Crystal record: CsKIn2Pb2 (P4mm)

The starting structure is a calculated one from the Open Quantum Materials Database.

VASP relaxed the cell in r2SCAN, with PBE PAW potentials (K_sv, In_d, Cs_sv, Pb_d), a 450 eV cutoff, Gaussian smearing of 0.1 eV. That geometry also served for the hybrid HSE06 (VASP). A copy was also relaxed with PBEsol (VASP) and the machine-learned potential PET-MAD-S 1.6.

Computing times, on virtual CPUs of a shared AMD EPYC server
Method | k-points | One run
r2SCAN (VASP) | 8×8×4 | not given
r2SCAN (GPAW) | 8×8×4 | 4.7 min on 8 CPUs
PBEsol (VASP) | 8×8×4 | not given
TPSS (VASP) | 8×8×4 | not given
HSE06 (VASP) | 6×6×4 | not given
HSEsol (VASP) | 6×6×4 | not given
PET-MAD-S 1.6 | n/a | under 1 s on 1 CPU
One run is the wall time to compute the 6-atom cell from scratch, at fixed geometry with those k-points, plus any analysis of its bands, orbitals and charges, which differs between methods. HSE06 (VASP) takes its exact exchange from every second k-point along each axis. HSEsol (VASP) takes its exact exchange from every second k-point along each axis.

HSE06 tends to make a metal's bands too wide and its moments too large, so a GGA is often nearer to measurement. The density of states is a broadened average over interpolated bands, and can be 20% or more from the value at the Fermi level itself. A review of the runs doubts the density of states from HSE06 (VASP), HSEsol (VASP), r2SCAN (VASP), PBEsol (VASP) and TPSS (VASP), as the k-mesh, or the interpolation on it, may be too coarse.

The crystal is tetragonal (P4mm). Its primitive cell in JSON:
{"lattice_angstrom": [[4.9937, 0.0, 0.0], [0.0, 4.9937, 0.0], [0.0, 0.0, 9.2704]], "species": ["K", "In", "In", "Cs", "Pb", "Pb"], "fractional": [[0.5, 0.5, 0.3438], [0.5, 0.0, 0.6481], [0.0, 0.5, 0.6481], [0.0, 0.0, 0.0006], [0.0, 0.0, 0.4436], [0.5, 0.5, 0.8474]]}

At 0 K, PET-MAD-S 1.6 finds no imaginary vibration in a supercell of 48 atoms.

Formation energy (eV/atom): r2SCAN gives −0.311, PBEsol gives −0.202, PET-MAD-S 1.6 gives −0.355
Volume per atom (Å³): r2SCAN gives 38.53, PBEsol gives 36.97, PET-MAD-S 1.6 gives 38.00
Bulk modulus (GPa): PET-MAD-S 1.6 gives 17
Density of states at E_F (states/eV per atom): r2SCAN gives 0.19, HSE06 gives 0.10, PBEsol gives 0.22

It has no band gap in r2SCAN. It has none in HSE06 or HSEsol either. With 10×10×6 k-points in place of 8×8×4, r2SCAN gives a density of states at E_F of 0.24 states/eV per atom.